Relaxed structures: Ni3AgAl4

Films of Ni3AgAl4 with (11-20) faces were cut to different thicknesses. Each has the bulk's composition, and bare surfaces. The in-plane lattice was held at the bulk's, and all atoms relaxed.

Ni3AgAl4 (R3m), spin-polarized, relaxed in r2SCAN:
{"group": "R3m", "cell": {"a": 2.726, "c": 51.932}, "sites": [["Ag", "3a", 0, 0, 0.7433], ["Al", "3a", 0, 0, 0.1219], ["Al", "3a", 0, 0, 0.2593], ["Al", "3a", 0, 0, 0.5012], ["Al", "3a", 0, 0, 0.8803], ["Ni", "3a", 0, 0, 0.3671], ["Ni", "3a", 0, 0, 0.6284], ["Ni", "3a", 0, 0, 0.9986]]}

The (11-20) surface of Ni3AgAl4 (R3m), 4.1 Å film, spin-polarized, relaxed in PBEsol (doubtful: the cells may differ in a second way, such as a distortion that only some of them made, so their differences needn't come from the stated change):
24
Lattice="17.3305 0.0001 0 -0.4273 4.6936 0 0 0 15.7214" pbc="T T F"
Al 10.899 1.148 6.393
Al 3.7 1.451 6.373
Ag 13.056 2.668 6.419
Al 6.004 2.829 6.413
Al 8.256 4.341 6.442
Ni 1.597 4.495 6.717
Ni 15.366 1.336 6.765
Ni -0.191 2.892 6.772
Ag 13.19 0.31 7.861
Ni 0.025 0.545 7.861
Al 6.261 0.501 7.861
Al 8.486 1.993 7.861
Ni 1.893 2.077 7.861
Al 10.707 3.472 7.861
Ni 15.119 3.677 7.861
Al 3.57 3.775 7.861
Ni -0.191 2.892 8.949
Ni 15.366 1.336 8.956
Ni 1.597 4.495 9.004
Al 10.899 1.148 9.328
Al 3.7 1.451 9.348
Ag 13.056 2.668 9.302
Al 6.004 2.829 9.308
Al 8.256 4.341 9.279

The (11-20) surface of Ni3AgAl4 (R3m), 4.1 Å film, spin-polarized, relaxed in r2SCAN (doubtful):
24
Lattice="17.3819 0.0019 0 -0.4281 4.7024 0 0 0 15.7214" pbc="T T F"
Al 10.874 1.186 6.408
Al 3.788 1.435 6.419
Ag 13.07 2.666 6.391
Al 6.061 2.831 6.424
Al 8.256 4.366 6.445
Ni 1.626 4.509 6.731
Ni 15.398 1.327 6.758
Ni -0.195 2.87 6.771
Ag 13.203 0.304 7.861
Al 6.294 0.493 7.861
Ni 0.026 0.555 7.861
Al 8.483 2.007 7.861
Ni 1.918 2.111 7.861
Al 10.663 3.518 7.861
Ni 15.181 3.664 7.861
Al 3.636 3.764 7.861
Ni 15.398 1.327 8.964
Ni -0.195 2.87 8.95
Ni 1.626 4.509 8.991
Al 10.874 1.186 9.314
Al 3.788 1.435 9.302
Ag 13.07 2.666 9.33
Al 6.061 2.831 9.297
Al 8.256 4.366 9.277

The (11-20) surface of Ni3AgAl4 (R3m), 5.4 Å film, spin-polarized, relaxed in PBEsol:
32
Lattice="17.3305 0.0001 0 -0.4273 4.6936 0 0 0 17.0821" pbc="T T F"
Al 3.765 1.112 6.38
Al 10.813 1.699 6.374
Al 6.046 2.856 6.392
Ag 12.948 3.515 6.399
Al 8.208 4.667 6.396
Ni 1.668 4.123 6.838
Ni 15.439 0.784 6.902
Ni -0.15 2.437 6.916
Ag 13.068 1.167 7.747
Al 6.235 0.518 7.796
Ni 1.927 1.704 7.82
Al 8.441 2.31 7.803
Al 3.656 3.437 7.804
Al 10.622 4.044 7.76
Ni 0.074 0.034 7.879
Ni 15.135 3.143 7.865
Ni 15.349 0.797 9.218
Ni -0.14 2.381 9.203
Al 3.87 1.09 9.279
Al 10.835 1.697 9.322
Al 6.021 2.865 9.286
Ag 12.854 3.514 9.335
Ni 1.713 4.051 9.262
Al 8.227 4.657 9.279
Ni 0.064 0.09 10.166
Ni 1.882 1.776 10.244
Ni 15.226 3.131 10.18
Al 6.259 0.509 10.69
Ag 13.161 1.168 10.683
Al 8.422 2.32 10.686
Al 3.551 3.458 10.702
Al 10.599 4.046 10.708

The (11-20) surface of Ni3AgAl4 (R3m), 6.8 Å film, spin-polarized, relaxed in PBEsol:
40
Lattice="17.3305 0.0001 0 -0.4273 4.6936 0 0 0 18.4428" pbc="T T F"
Al 10.849 1.746 6.345
Al 3.687 1.126 6.382
Al 6.026 2.864 6.432
Ag 13.06 3.527 6.368
Al 8.19 4.653 6.431
Ni 15.48 0.745 6.919
Ni -0.144 2.43 6.946
Ni 1.598 4.157 6.856
Ag 13.097 1.178 7.723
Al 10.657 4.065 7.732
Al 6.204 0.539 7.788
Al 8.457 2.309 7.791
Al 3.617 3.452 7.774
Ni 1.906 1.725 7.924
Ni 0.059 0.032 8.012
Ni 15.177 3.079 7.958
Ni 15.345 0.709 9.221
Al 3.83 1.078 9.221
Al 10.845 1.747 9.221
Ni -0.17 2.346 9.221
Al 6.015 2.876 9.221
Ag 12.91 3.526 9.221
Ni 1.675 4.035 9.221
Al 8.235 4.648 9.221
Ni 0.059 0.032 10.431
Ni 1.906 1.725 10.519
Ni 15.177 3.079 10.484
Al 6.204 0.539 10.655
Ag 13.097 1.178 10.72
Al 8.457 2.309 10.652
Al 3.617 3.452 10.669
Al 10.657 4.065 10.711
Ni 15.48 0.745 11.524
Ni -0.144 2.43 11.497
Ni 1.598 4.157 11.587
Al 6.026 2.864 12.01
Al 8.19 4.653 12.011
Al 3.687 1.126 12.061
Al 10.849 1.746 12.098
Ag 13.06 3.527 12.075

The (11-20) surface of Ni3AgAl4 (R3m), 6.8 Å film, spin-polarized, relaxed in r2SCAN (doubtful):
40
Lattice="17.3819 0.0019 0 -0.4281 4.7024 0 0 0 18.4428" pbc="T T F"
Ag 13.127 3.441 6.339
Al 3.771 1.186 6.441
Al 10.815 1.658 6.384
Al 6.049 2.866 6.464
Al 8.191 4.606 6.468
Ni 1.609 4.228 6.849
Ni 15.522 0.779 6.88
Ni -0.126 2.455 6.918
Ag 13.098 1.084 7.702
Al 6.242 0.535 7.814
Al 8.449 2.262 7.813
Al 3.643 3.523 7.789
Al 10.642 3.986 7.761
Ni 1.928 1.801 7.919
Ni 0.035 0.115 8
Ni 15.27 3.11 7.954
Ni 15.357 0.778 9.221
Al 3.873 1.155 9.221
Al 10.839 1.671 9.221
Ni -0.13 2.46 9.221
Al 6.045 2.886 9.221
Ag 12.964 3.444 9.221
Ni 1.698 4.161 9.221
Al 8.237 4.607 9.221
Ni 0.035 0.115 10.443
Ni 1.928 1.801 10.524
Ni 15.27 3.11 10.489
Al 6.242 0.535 10.628
Al 8.449 2.262 10.629
Ag 13.098 1.084 10.741
Al 3.643 3.523 10.654
Al 10.642 3.986 10.682
Ni -0.126 2.455 11.525
Ni 15.522 0.779 11.563
Ni 1.609 4.228 11.593
Al 3.771 1.186 12.002
Al 6.049 2.866 11.979
Al 8.191 4.606 11.975
Al 10.815 1.658 12.059
Ag 13.127 3.441 12.104
